HfZrSbAs (P3m1)

HfZrSbAs was modelled from HfZrSbAs (P-6m2) by rearranging the Zr and Hf atoms into a pattern of space group P3m1.

How was it computed?
We optimised the atoms and lattice with plane-wave r2SCAN in our DFT code, keeping the symmetry. We then ran the hybrid HSE06 (our DFT code) on the result. For comparison we relaxed it with PBEsol (our DFT code).

Computing times, on virtual CPUs of a shared AMD EPYC server
Method | k-points | One run
r2SCAN (our DFT code) | 9×9×1 | 2 min on 1 CPU
r2SCAN (GPAW) | 9×9×1 | not given
PBEsol (our DFT code) | 9×9×1 | 65 s on 1 CPU
mBEEF (VASP) | 9×9×1 | not given
MS2 (VASP) | 9×9×1 | not given
HSE06 (our DFT code) | 9×9×1 | 97 s on 8 CPUs
One run is the wall time to compute the 16-atom cell from scratch, at fixed geometry with those k-points, plus any analysis of its bands, orbitals and charges, which differs between methods.

HSE06 tends to make a metal's bands too wide and its moments too large, so a GGA is often nearer to measurement. The density of states is a broadened average over interpolated bands, and can be 20% or more from the value at the Fermi level itself. The k-mesh alone can make changes of about 3% in the density of states, so its trend here is hardly resolved.

Where are the atoms?
The crystal is trigonal (P3m1). Its primitive cell in POSCAR format:
HfZrSbAs
1.0
3.9183 0 0
-1.9592 3.3934 0
0 0 26.5102
As Zr Hf Sb
4 4 4 4
Direct
0.6667 0.3333 0.1254
0.6667 0.3333 0.6289
0.6667 0.3333 0.3789
0.6667 0.3333 0.8754
0.3333 0.6667 0.0711
0.3333 0.6667 0.5742
0 0 0.1796
0 0 0.3238
0.3333 0.6667 0.4316
0.3333 0.6667 0.9286
0 0 0.6813
0 0 0.8222
0 0 0.9988
0 0 0.502
0.3333 0.6667 0.2519
0.3333 0.6667 0.7519

What does the calculation predict?
Formation energy (eV/atom): r2SCAN gives −1.038, PBEsol gives −0.954
Volume per atom (Å³): r2SCAN gives 22.03, PBEsol gives 21.39
Density of states within 0.4 eV of E_F (states/eV per atom): r2SCAN gives 0.29, HSE06 gives 0.23, PBEsol gives 0.28

It has no band gap in r2SCAN, and the states at the Fermi level are mainly Zr d and Hf d. It has none in HSE06 either.

What is known of its stability?
At 0 K, PBEsol finds no imaginary vibration at the zone centre.